Orthorhombic AuIn2AgSn from first principles

This crystal was built from AuIn2Sn2 (Fmm2; itself made from In by substitution) by replacing 50% of the Sn by Ag in an ordered pattern.

Method
We optimised the atoms and lattice with plane-wave PBEsol in VASP, keeping the symmetry. For comparison we relaxed it with the machine-learned potential PET-OMAD-S.

Computing times, on virtual CPUs of a shared server
Method | k-points | Work | Runs | Total CPU time
PBEsol (VASP) | 7×7×7 | 5 cells of 10 atoms, relaxed | 54 | 9.6 h
r2SCAN (VASP) | 7×7×7 | 3 cells of 10 atoms, fixed geometry | 12 | 1.8 h
PET-OMAD-S | n/a | 5 cells of 10 atoms, relaxed, some with phonons | 158 | 1.4 min
This crystal was computed as one of a series. A total includes any relaxation, mostly from another method's geometry, and further runs for band edges, spin states, other properties or references, whose cells and meshes can differ.

A machine-learned potential finds that this structure, once disturbed, distorts and gains at least 11 meV per atom. The density of states is a broadened average over interpolated bands, and can be 20% or more from the value at the Fermi level itself.

Properties
Property | PBEsol | PET-OMAD-S
Formation energy (eV/atom) | −0.022 | −0.018
Volume per atom (Å³) | 21.61 | 21.57
Density of states within 0.4 eV of E_F (states/eV per atom) | 0.38 | n/a

It has no band gap in PBEsol.

Stability
At 0 K, PET-OMAD-S finds a vibration that is very soft or unstable.

Structure
data_AuIn2AgSn
_symmetry_space_group_name_H-M 'Amm2'
_symmetry_Int_Tables_number 38
_cell_length_a 4.453
_cell_length_b 4.575
_cell_length_c 21.215
_cell_angle_alpha 90
_cell_angle_beta 90
_cell_angle_gamma 90
loop_
_atom_site_label
_atom_site_fract_x
_atom_site_fract_y
_atom_site_fract_z
In1 0 0 0.9824
In2 0.5 0 0.4863
In3 0.5 0 0.1028
In4 0 0 0.602
Ag1 0 0 0.2097
Sn1 0.5 0 0.7107
Sn2 0.5 0 0.311
Ag2 0 0 0.8047
Au1 0 0 0.3948
Au2 0.5 0 0.8955